Relaxed structures: HfPtTe4

Hydrostatic pressure was applied to HfPtTe4. The atoms and the lattice relaxed at each pressure.

HfPtTe4 (P2/m), unstable to distortion according to a learned potential, relaxed in r2SCAN+D3(BJ) (our DFT code):
{"group": "P2/m", "cell": {"a": 6.442, "b": 4.005, "c": 6.742, "beta": 91.36}, "sites": [["Hf", "1f", 0, 0.5, 0.5], ["Pt", "1a", 0, 0, 0], ["Te", "2m", 0.2636, 0, 0.6819], ["Te", "2n", 0.241, 0.5, 0.1495]]}

HfPtTe4 (P2/m), unstable to distortion according to a learned potential, relaxed in rVV10 (VASP):
{"group": "P2/m", "cell": {"a": 6.351, "b": 4.088, "c": 6.913, "beta": 90.78}, "sites": [["Hf", "1f", 0, 0.5, 0.5], ["Pt", "1a", 0, 0, 0], ["Te", "2m", 0.2722, 0, 0.6752], ["Te", "2n", 0.2468, 0.5, 0.1502]]}

HfPtTe4 (P2/m), at 1 GPa, relaxed in r2SCAN+D3(BJ) (our DFT code):
{"group": "P2/m", "cell": {"a": 6.273, "b": 3.992, "c": 6.709, "beta": 91.45}, "sites": [["Hf", "1f", 0, 0.5, 0.5], ["Pt", "1a", 0, 0, 0], ["Te", "2m", 0.2715, 0, 0.6808], ["Te", "2n", 0.2468, 0.5, 0.1501]]}

HfPtTe4 (P2/m), at 1 GPa, relaxed in rVV10 (VASP):
{"group": "P2/m", "cell": {"a": 6.227, "b": 4.071, "c": 6.881, "beta": 90.81}, "sites": [["Hf", "1f", 0, 0.5, 0.5], ["Pt", "1a", 0, 0, 0], ["Te", "2m", 0.2789, 0, 0.6735], ["Te", "2n", 0.2509, 0.5, 0.1502]]}

HfPtTe4 (P2/m), at 2 GPa, relaxed in r2SCAN+D3(BJ) (our DFT code):
{"group": "P2/m", "cell": {"a": 6.152, "b": 3.979, "c": 6.681, "beta": 91.43}, "sites": [["Hf", "1f", 0, 0.5, 0.5], ["Pt", "1a", 0, 0, 0], ["Te", "2m", 0.2779, 0, 0.679], ["Te", "2n", 0.2509, 0.5, 0.1501]]}

HfPtTe4 (P2/m), at 2 GPa, relaxed in rVV10 (VASP):
{"group": "P2/m", "cell": {"a": 6.147, "b": 4.052, "c": 6.84, "beta": 90.87}, "sites": [["Hf", "1f", 0, 0.5, 0.5], ["Pt", "1a", 0, 0, 0], ["Te", "2m", 0.2843, 0, 0.6715], ["Te", "2n", 0.2539, 0.5, 0.15]]}

HfPtTe4 (P2/m), at 4 GPa, relaxed in r2SCAN+D3(BJ) (our DFT code):
{"group": "P2/m", "cell": {"a": 5.986, "b": 3.951, "c": 6.619, "beta": 91.24}, "sites": [["Hf", "1f", 0, 0.5, 0.5], ["Pt", "1a", 0, 0, 0], ["Te", "2m", 0.2893, 0, 0.6734], ["Te", "2n", 0.2564, 0.5, 0.1488]]}

HfPtTe4 (P2/m), at 4 GPa, relaxed in rVV10 (VASP):
{"group": "P2/m", "cell": {"a": 6.05, "b": 4.017, "c": 6.745, "beta": 91.12}, "sites": [["Hf", "1f", 0, 0.5, 0.5], ["Pt", "1a", 0, 0, 0], ["Te", "2m", 0.293, 0, 0.6681], ["Te", "2n", 0.2584, 0.5, 0.1495]]}
